Relaxed structures: In2Si2O7

In In2Si2O7, one Si atom in 8 was replaced by Te, Pt or Au. All runs used one cell of 44 atoms, in which the atoms and the lattice relaxed.

Te substituting for Si in In2Si2O7 (Fd-3m), 1 in 8, relaxed in r2SCAN (VASP):
44
Lattice="0 4.7212 -4.7212 0.1456 4.8633 4.8633 9.6067 0.1454 0.1454" pbc="T T T"
Si 8.384 3.655 -3.364
O 7.062 4.211 -2.351
O 2.413 2.438 -2.292
O 2.522 5.229 -2.264
O 9.434 4.679 -2.214
O 4.854 4.825 -1.732
Si 8.384 1.366 -1.075
Si 6.012 3.624 -1.105
Si 3.692 6.007 -1.052
In 1.351 3.756 -0.974
In 8.442 6.124 -0.889
O 7.062 2.379 -0.518
O 2.428 7.077 -0.491
O 9.434 2.516 -0.051
O 4.854 2.998 0.096
O 3.061 4.836 0.106
O 6.779 4.858 0.128
O 4.884 6.716 0.132
O 7.94 0.275 0.267
O 0.13 4.98 0.25
O 0.293 7.931 0.295
O 2.522 2.466 0.499
O 7.289 7.319 0.579
Te 1.132 1.169 1.161
In 6.144 1.234 1.225
Si 3.692 3.677 1.277
Si 6.095 6.05 1.32
In 8.442 3.841 1.394
In 1.289 6.152 1.422
In 3.868 8.442 1.394
O 4.884 4.862 1.986
O 2.428 4.239 2.347
O 7.272 2.456 2.448
O 8.99 7.151 2.421
O 4.339 2.462 2.453
O 5.416 7.24 2.511
O 0.415 2.569 2.56
O 7.289 5.309 2.59
O 0.293 5.025 3.201
In 5.99 3.602 3.593
Si 1.386 3.687 3.679
In 3.868 6.124 3.712
O 2.462 4.735 4.726
O 5.1 4.913 4.905

Te substituting for Si in In2Si2O7 (Fd-3m), 1 in 8, relaxed in PBEsol (VASP):
44
Lattice="0 4.7279 -4.7279 0.1422 4.8657 4.8657 9.6166 0.142 0.142" pbc="T T T"
In 3.727 3.593 -3.464
Si 8.389 3.649 -3.381
O 7.078 4.225 -2.352
O 2.418 2.436 -2.301
O 2.533 5.217 -2.271
O 9.454 4.685 -2.231
O 4.866 4.835 -1.738
In 3.727 1.272 -1.143
Si 8.389 1.355 -1.087
Si 6.021 3.631 -1.105
Si 3.69 6.012 -1.06
In 1.36 3.758 -0.979
In 8.449 6.128 -0.898
O 7.078 2.384 -0.512
O 2.416 7.075 -0.501
O 9.454 2.505 -0.052
O 4.866 2.999 0.099
O 3.061 4.844 0.107
O 6.789 4.866 0.129
O 4.884 6.731 0.133
O 0.125 4.978 0.242
O 7.95 0.276 0.268
O 0.29 7.935 0.291
O 2.533 2.466 0.48
O 7.298 7.333 0.576
Te 1.114 1.152 1.143
In 6.155 1.233 1.224
Si 3.69 3.676 1.275
Si 6.1 6.058 1.322
In 8.449 3.838 1.392
In 1.29 6.152 1.416
O 4.884 4.869 1.995
O 2.416 4.236 2.338
O 9.004 7.152 2.415
O 4.341 2.463 2.454
O 7.272 2.461 2.452
O 5.422 7.253 2.516
O 0.391 2.568 2.56
O 7.298 5.313 2.596
O 0.29 5.028 3.198
In 5.977 3.599 3.591
Si 1.378 3.68 3.671
O 2.459 4.733 4.724
O 5.1 4.917 4.909

Pt substituting for Si in In2Si2O7 (Fd-3m), 1 in 8, relaxed in r2SCAN (VASP):
{"group": "P2/m", "cell": {"a": 6.784, "b": 6.683, "c": 9.531, "beta": 91.41}, "sites": [["In", "1a", 0, 0, 0], ["In", "1d", 0.5, 0, 0], ["In", "1f", 0, 0.5, 0.5], ["In", "1h", 0.5, 0.5, 0.5], ["In", "4o", 0.2529, 0.2536, 0.7546], ["O", "2m", 0.2412, 0, 0.1835], ["O", "2m", 0.2468, 0, 0.8797], ["O", "2m", 0.2676, 0, 0.5914], ["O", "2n", 0.2513, 0.5, 0.9271], ["O", "2n", 0.2596, 0.5, 0.624], ["O", "2n", 0.2627, 0.5, 0.3124], ["O", "4o", 0.0422, 0.2224, 0.3657], ["O", "4o", 0.0612, 0.3059, 0.1197], ["O", "4o", 0.4278, 0.1947, 0.3811], ["O", "4o", 0.4491, 0.2999, 0.1247], ["Pt", "1c", 0, 0, 0.5], ["Si", "1b", 0, 0.5, 0], ["Si", "1e", 0.5, 0.5, 0], ["Si", "1g", 0.5, 0, 0.5], ["Si", "4o", 0.2509, 0.2533, 0.2475]]}

Pt substituting for Si in In2Si2O7 (Fd-3m), 1 in 8, relaxed in PBEsol (VASP):
{"group": "P2/m", "cell": {"a": 6.783, "b": 6.695, "c": 9.538, "beta": 91.28}, "sites": [["In", "1a", 0, 0, 0], ["In", "1d", 0.5, 0, 0], ["In", "1f", 0, 0.5, 0.5], ["In", "1h", 0.5, 0.5, 0.5], ["In", "4o", 0.2529, 0.2536, 0.7546], ["O", "2m", 0.2412, 0, 0.1831], ["O", "2m", 0.2472, 0, 0.8796], ["O", "2m", 0.2659, 0, 0.5913], ["O", "2n", 0.2511, 0.5, 0.9271], ["O", "2n", 0.2595, 0.5, 0.6244], ["O", "2n", 0.2618, 0.5, 0.3134], ["O", "4o", 0.0416, 0.2215, 0.3666], ["O", "4o", 0.0601, 0.3053, 0.1201], ["O", "4o", 0.4288, 0.195, 0.381], ["O", "4o", 0.4494, 0.2997, 0.1248], ["Pt", "1c", 0, 0, 0.5], ["Si", "1b", 0, 0.5, 0], ["Si", "1e", 0.5, 0.5, 0], ["Si", "1g", 0.5, 0, 0.5], ["Si", "4o", 0.2507, 0.253, 0.2478]]}

Au substituting for Si in In2Si2O7 (Fd-3m), 1 in 8, spin-polarized, relaxed in r2SCAN (VASP):
{"group": "P2/m", "cell": {"a": 6.897, "b": 6.636, "c": 9.535, "beta": 91.75}, "sites": [["Au", "1c", 0, 0, 0.5], ["In", "1a", 0, 0, 0], ["In", "1d", 0.5, 0, 0], ["In", "1f", 0, 0.5, 0.5], ["In", "1h", 0.5, 0.5, 0.5], ["In", "4o", 0.2547, 0.2534, 0.7564], ["O", "2m", 0.2396, 0, 0.1865], ["O", "2m", 0.2454, 0, 0.8852], ["O", "2m", 0.29, 0, 0.6069], ["O", "2n", 0.2522, 0.5, 0.9261], ["O", "2n", 0.2569, 0.5, 0.3099], ["O", "2n", 0.2612, 0.5, 0.623], ["O", "4o", 0.0352, 0.2239, 0.363], ["O", "4o", 0.0631, 0.3052, 0.1182], ["O", "4o", 0.4115, 0.198, 0.3878], ["O", "4o", 0.4493, 0.2987, 0.1258], ["Si", "1b", 0, 0.5, 0], ["Si", "1e", 0.5, 0.5, 0], ["Si", "1g", 0.5, 0, 0.5], ["Si", "4o", 0.2488, 0.2528, 0.2481]]}

Au substituting for Si in In2Si2O7 (Fd-3m), 1 in 8, spin-polarized, relaxed in PBEsol (VASP):
{"group": "P2/m", "cell": {"a": 6.894, "b": 6.648, "c": 9.541, "beta": 91.58}, "sites": [["Au", "1c", 0, 0, 0.5], ["In", "1a", 0, 0, 0], ["In", "1d", 0.5, 0, 0], ["In", "1f", 0, 0.5, 0.5], ["In", "1h", 0.5, 0.5, 0.5], ["In", "4o", 0.2545, 0.2533, 0.7563], ["O", "2m", 0.2399, 0, 0.1859], ["O", "2m", 0.246, 0, 0.8851], ["O", "2m", 0.2886, 0, 0.607], ["O", "2n", 0.2518, 0.5, 0.9262], ["O", "2n", 0.2561, 0.5, 0.3109], ["O", "2n", 0.2609, 0.5, 0.6234], ["O", "4o", 0.0349, 0.2233, 0.3637], ["O", "4o", 0.0619, 0.3044, 0.1187], ["O", "4o", 0.4125, 0.1984, 0.3878], ["O", "4o", 0.4495, 0.2985, 0.1259], ["Si", "1b", 0, 0.5, 0], ["Si", "1e", 0.5, 0.5, 0], ["Si", "1g", 0.5, 0, 0.5], ["Si", "4o", 0.2487, 0.2526, 0.2483]]}
